Relaxed structures: RuNi2AgCu4

In RuNi2AgCu4, every Ni atom was replaced by Co, Ir or Pt. Each began in the structure of RuNi2AgCu4, and the atoms and the lattice relaxed within its symmetry.

RuNi2AgCu4 (R-3m), spin-polarized, unstable to distortion according to a learned potential, relaxed in PBEsol (VASP):
{"group": "R-3m", "cell": {"a": 4.094, "c": 20.024}, "sites": [["Ag", "3a", 0, 0, 0], ["Cu", "6c", 0, 0, 0.1251], ["Cu", "6c", 0, 0, 0.3758], ["Ni", "6c", 0, 0, 0.2461], ["Ru", "3b", 0, 0, 0.5]]}

RuCo2AgCu4 (R-3m), spin-polarized, unstable to distortion according to a learned potential, relaxed in PBEsol (VASP):
{"group": "R-3m", "cell": {"a": 4.093, "c": 20.135}, "sites": [["Ag", "3a", 0, 0, 0], ["Co", "6c", 0, 0, 0.2451], ["Cu", "6c", 0, 0, 0.1245], ["Cu", "6c", 0, 0, 0.3757], ["Ru", "3b", 0, 0, 0.5]]}

RuIr2AgCu4 (R-3m), unstable to distortion according to a learned potential, relaxed in PBEsol (VASP):
{"group": "R-3m", "cell": {"a": 4.18, "c": 20.487}, "sites": [["Ag", "3a", 0, 0, 0], ["Cu", "6c", 0, 0, 0.1238], ["Cu", "6c", 0, 0, 0.3744], ["Ir", "6c", 0, 0, 0.246], ["Ru", "3b", 0, 0, 0.5]]}

RuIr2AgCu4 (R-3m), held on the lattice of RuNi2AgCu4, relaxed in r2SCAN (VASP):
{"group": "R-3m", "cell": {"a": 4.115, "c": 20.194}, "sites": [["Ag", "3a", 0, 0, 0], ["Cu", "6c", 0, 0, 0.1239], ["Cu", "6c", 0, 0, 0.3744], ["Ir", "6c", 0, 0, 0.2466], ["Ru", "3b", 0, 0, 0.5]]}

RuIr2AgCu4 (R-3m), held on the lattice of RuNi2AgCu4, relaxed in PBEsol (VASP):
{"group": "R-3m", "cell": {"a": 4.094, "c": 20.024}, "sites": [["Ag", "3a", 0, 0, 0], ["Cu", "6c", 0, 0, 0.1239], ["Cu", "6c", 0, 0, 0.3742], ["Ir", "6c", 0, 0, 0.2467], ["Ru", "3b", 0, 0, 0.5]]}
